Relaxed structures: TiNb3Mo2C3

In TiNb3Mo2C3, one Ti atom in 4 was replaced by V or Ta. All runs used one cell of 36 atoms, in which the atoms and the lattice relaxed.

TiNb3Mo2C3 (P3m1), relaxed in PBE (VASP):
{"group": "P3m1", "cell": {"a": 3.095, "c": 14.544}, "sites": [["C", "1b", "1/3", "2/3", 0.3302], ["C", "1b", "1/3", "2/3", 0.668], ["C", "1b", "1/3", "2/3", 0.9991], ["Mo", "1c", "2/3", "1/3", 0.2497], ["Mo", "1c", "2/3", "1/3", 0.9203], ["Nb", "1a", 0, 0, 0.0852], ["Nb", "1a", 0, 0, 0.7543], ["Nb", "1c", "2/3", "1/3", 0.5824], ["Ti", "1a", 0, 0, 0.4108]]}

V substituting for Ti in TiNb3Mo2C3 (P3m1), 1 in 4, relaxed in PBE (VASP):
{"group": "P3m1", "cell": {"a": 6.183, "c": 14.499}, "sites": [["C", "1c", "2/3", "1/3", 0.0006], ["C", "1c", "2/3", "1/3", 0.3336], ["C", "1c", "2/3", "1/3", 0.6692], ["C", "3d", 0.1649, 0.3299, 0.6676], ["C", "3d", 0.1666, 0.3332, 0.333], ["C", "3d", 0.1667, 0.3334, 0.0007], ["Mo", "1b", "1/3", "2/3", 0.0798], ["Mo", "1b", "1/3", "2/3", 0.7475], ["Mo", "3d", 0.333, 0.1665, 0.7494], ["Mo", "3d", 0.3335, 0.1667, 0.0797], ["Nb", "1a", 0, 0, 0.2465], ["Nb", "1a", 0, 0, 0.9143], ["Nb", "1b", "1/3", "2/3", 0.4173], ["Nb", "3d", 0.0002, 0.5001, 0.9143], ["Nb", "3d", 0.3314, 0.1657, 0.4197], ["Nb", "3d", 0.5003, 0.0007, 0.2465], ["Ti", "3d", 0.5004, 0.0007, 0.588], ["V", "1a", 0, 0, 0.5946]]}

Ta substituting for Ti in TiNb3Mo2C3 (P3m1), 1 in 4, relaxed in PBE (VASP):
{"group": "P3m1", "cell": {"a": 6.198, "c": 14.552}, "sites": [["C", "1c", "2/3", "1/3", 0.001], ["C", "1c", "2/3", "1/3", 0.3314], ["C", "1c", "2/3", "1/3", 0.6703], ["C", "3d", 0.1667, 0.3333, 0.001], ["C", "3d", 0.1667, 0.3334, 0.3319], ["C", "3d", 0.1674, 0.3347, 0.67], ["Mo", "1b", "1/3", "2/3", 0.0798], ["Mo", "1b", "1/3", "2/3", 0.7497], ["Mo", "3d", 0.3334, 0.1667, 0.0796], ["Mo", "3d", 0.3344, 0.1672, 0.7509], ["Nb", "1a", 0, 0, 0.2457], ["Nb", "1a", 0, 0, 0.915], ["Nb", "1b", "1/3", "2/3", 0.4172], ["Nb", "3d", 0, 0.5, 0.9152], ["Nb", "3d", 0, 0.5, 0.2455], ["Nb", "3d", 0.3336, 0.1668, 0.4174], ["Ta", "1a", 0, 0, 0.5871], ["Ti", "3d", 0.5006, 0.0012, 0.5893]]}
